Crystal record: W2NiC2 (P4/mbm)

The starting structure is that of W2FeB2 (P4/mbm), with Fe replaced by Ni, and B replaced by C.

VASP relaxed the atoms and the lattice in PBE, with PBE PAW potentials (C, Ni_pv, W_sv), a 520 eV cutoff, Gaussian smearing of 0.1 eV and 5×5×9 k-points along the computed cell's own vectors. The spins are collinear and spin–orbit coupling is left out, so no moment has an orbital part. An atom's moment is the part within a sphere round it, so the atoms' moments needn't add up to the cell's.

Computing times, on virtual CPUs of a shared Intel Xeon server
Method | k-points | Work | Runs | Total CPU time
PBE (VASP) | 5×5×9 | 1 cell of 10 atoms, relaxed | 7 | 1.8 h
A total includes any relaxation, mostly from another method's geometry, and further runs for band edges, spin states, other properties or references, whose cells and meshes can differ.

A machine-learned potential finds that the relaxed structure, once disturbed, distorts and gains about 150 meV per atom or more. The PBE formation energy is against the pure elements, each relaxed by the same method, and has no fitted corrections. In a test on known compounds, such values lay typically 0.05 eV per atom from measured enthalpies, and over 0.18 in one case of ten.

The crystal is tetragonal, P4/mbm (No. 127), with a = 5.980 Å, c = 2.877 Å. These and the sites are of the conventional cell, and the computed one has 10 atoms.

Element | Site | Position | Spin moment in PBE (μB)
C | 4g | 0.3506, 0.1494, 0 | 0.00
Ni | 2a | 0, 0, 0 | 0.00
W | 4h | 0.1528, 0.3472, 1/2 | 0.00

Property | Method and value
Net spin moment of the 10-atom cell | PBE gives 0.00 μB
Formation energy | PBE gives 0.384 eV/atom
Volume | PBE gives 10.29 Å³ per atom

In PBE the state given has no atom with a moment of 0.1 μB or more, and no gap or one of under 0.1 eV. Its spins started with sizes of 1.5 μB on Ni. The crystal was first relaxed from a start with parallel spins, and two other patterns of signs were then tried at that geometry. Both ended with much the same moments as the first. An order that wasn't tried may lie lower. The relaxation kept the symmetry of the atoms and their starting spins. Any distortions of under 0.02 Å were then averaged out.

As the formation energy is positive, the crystal is unstable against its elements in this method.